Crystal record: MgNiMn3O8 (R-3m)

The starting structure is Materials Project mp-2226836.

Method
VASP relaxed the atoms and the lattice in PBE+U, with PBE PAW potentials (O, Mg, Mn_pv, Ni_pv), a 520 eV cutoff, Gaussian smearing of 0.05 eV, U = 3.9 eV on Mn d, U = 6.2 eV on Ni d and 5×5×5 k-points along the computed cell's own vectors. r2SCAN was run once at that geometry, with no U, from the same starting spins. The spins are collinear and spin–orbit coupling is left out, so no moment has an orbital part. An atom's moment is the part within a sphere round it, so the atoms' moments needn't add up to the cell's. In a test, such moments on V to Ni lay typically 0.2 to 0.4 μB from measured ordered moments. In a test, a search of spin orders like the one below ended with antiparallel spins for three in four known antiferromagnets, and with parallel ones for seven in eight ferromagnets.

Computing times, on virtual CPUs of a shared Intel Xeon server
Method | k-points | Work | Runs | Total CPU time
PBE+U (VASP) | 5×5×5 | 1 cell of 26 atoms, relaxed | 14 | 6.2 h
r2SCAN (VASP) | 5×5×5 | 1 cell of 26 atoms, fixed geometry | 1 | 89 min
A total includes any relaxation, mostly from another method's geometry, and further runs for band edges, spin states, other properties or references, whose cells and meshes can differ.

The PBE+U formation energy is against the pure elements, each relaxed by the same method but with no U on Mn or Ni. It includes the fitted corrections of Wang et al. (2021) that the Materials Project uses: −0.687 eV for each O, −1.668 eV for each Mn and −2.541 eV for each Ni. In a test on known compounds, such values lay typically 0.05 eV per atom from measured enthalpies, and over 0.18 in one case of ten. It doesn't show whether the crystal is stable against other compounds.

Structure
The crystal is trigonal (R-3m). Its 26-atom cell in fractional coordinates:
a, b, c = 5.876, 5.876, 10.334 Å; α, β, γ = 106.52°, 90°, 60°
O 0.356 0.7514 0.3954
O 0.8926 0.7514 0.3954
O 0.356 0.288 0.3954
O 0.1332 0.7337 0.6005
O 0.3668 0.2663 0.8995
O 0.144 0.712 0.1046
O 0.6074 0.2486 0.1046
O 0.144 0.2486 0.1046
O 0.856 0.7514 0.8954
O 0.3926 0.7514 0.8954
O 0.856 0.288 0.8954
O 0.6332 0.7337 0.1005
O 0.8668 0.2663 0.3995
O 0.644 0.712 0.6046
O 0.1074 0.2486 0.6046
O 0.644 0.2486 0.6046
Mg 0 0 0
Mg 0.5 0 0.5
Mn 0 0 0.5
Mn 0 0.5 0.5
Mn 0.5 0.5 0.5
Mn 0.5 0 0
Mn 0.5 0.5 0
Mn 0 0.5 0
Ni 0.25 0.5 0.25
Ni 0.75 0.5 0.75

Spin moments in μB, in the same order of atoms:
PBE+U: −0.04 −0.04 −0.04 −0.14 0.14 0.10 0.10 0.10 0.04 0.04 0.04 0.14 −0.14 −0.10 −0.10 −0.10 −0.01 0.01 3.20 3.20 3.20 −3.20 −3.20 −3.20 1.79 −1.79
r2SCAN: 0.04 0.04 0.04 −0.04 0.05 0.05 0.05 0.05 −0.04 −0.04 −0.04 0.04 −0.05 −0.05 −0.05 −0.05 −0.01 0.01 2.97 2.97 2.97 −2.97 −2.97 −2.97 1.69 −1.69

Results
Net spin moment of the 26-atom cell: PBE+U gives 0.00 μB, r2SCAN gives 0.00 μB
Formation energy: PBE+U gives −1.954 eV/atom
Volume: PBE+U gives 11.23 Å³ per atom

In PBE+U the state given has antiparallel spins that cancel, and a gap at the computed k-points. Its spins started with sizes of 5 μB on Mn and 1 μB on Ni. The cell was doubled to hold this order. The crystal was first relaxed from a start with parallel spins, and two other patterns of signs were then tried at that geometry. The lower lay 7 meV per atom of Mn or Ni below the first state, so it was relaxed in its turn and is the one given. The first had parallel spins, with a net moment of 22.00 μB for this cell. So small a difference leaves the true order open. The relaxation kept the symmetry of the atoms and their starting spins. Any distortions of under 0.02 Å were then averaged out.